Monoclinic W2N3I3 from first principles

This crystal was modelled from U2N3I3 (Pm; itself made from US3 by substitution) by replacing U by W.

Method
We optimised the atoms and lattice with plane-wave rVV10 in our DFT code, keeping the symmetry. We then ran the hybrid HSE06 (our DFT code) on the result. For comparison we relaxed it with r2SCAN+rVV10 (our DFT code).

Computing times, on virtual CPUs of a shared AMD EPYC server
Method | k-points | One run
rVV10 (our DFT code) | 6×10×5 | 3.1 min on 1 CPU
r2SCAN+rVV10 (our DFT code) | 6×10×5 | 60 s on 2 CPUs
r2SCAN-L (VASP) | 6×10×5 | not given
HSEsol (our DFT code) | 4×6×3 | 1.9 min on 12 CPUs
HSE06 (our DFT code) | 6×10×5 | 7.9 min on 16 CPUs
HSE06 (VASP) | 4×6×3 | not given
One run is the wall time to compute the 8-atom cell from scratch, at fixed geometry with those k-points, plus any analysis of its bands, orbitals and charges, which differs between methods.

The cell's proportions changed by 95% as it relaxed. A machine-learned potential finds that this structure, once disturbed, distorts and gains at least 156 meV per atom. The formation energy's elemental references include the I2 molecule. HSE06 tends to make a metal's bands too wide and its moments too large, so a GGA is often nearer to measurement. The density of states is a broadened average over interpolated bands, and can be 20% or more from the value at the Fermi level itself. The geometry comes from the rVV10 functional, which tends to make lattice constants too large, by up to about 3%.

Structure
The crystal is monoclinic (Pm). Its primitive cell in fractional coordinates:
a, b, c = 4.967, 3.176, 12.387 Å; α, β, γ = 90°, 92.46°, 90°
N 0.9362 0 0.1617
N 0.467 0.5 0.0579
N 0.9265 0.5 0.9582
I 0.9366 0.5 0.5691
I 0.4364 0 0.3292
I 0.4341 0 0.8028
W 0.1258 0.5 0.1145
W 0.7375 0 0.0066

Properties
Formation energy (eV/atom): rVV10 gives −0.236, r2SCAN+rVV10 gives −0.226
Volume per atom (Å³): rVV10 gives 24.40, r2SCAN+rVV10 gives 23.84
Density of states at E_F (states/eV per atom): rVV10 gives 0.44, HSE06 gives 0.16, r2SCAN+rVV10 gives 0.32

It has no band gap in rVV10, and the states at the Fermi level are mainly I p. It has none in HSE06 either. With 8×13×6 k-points in place of 6×10×5, rVV10 gives a density of states at E_F of 0.37 states/eV per atom.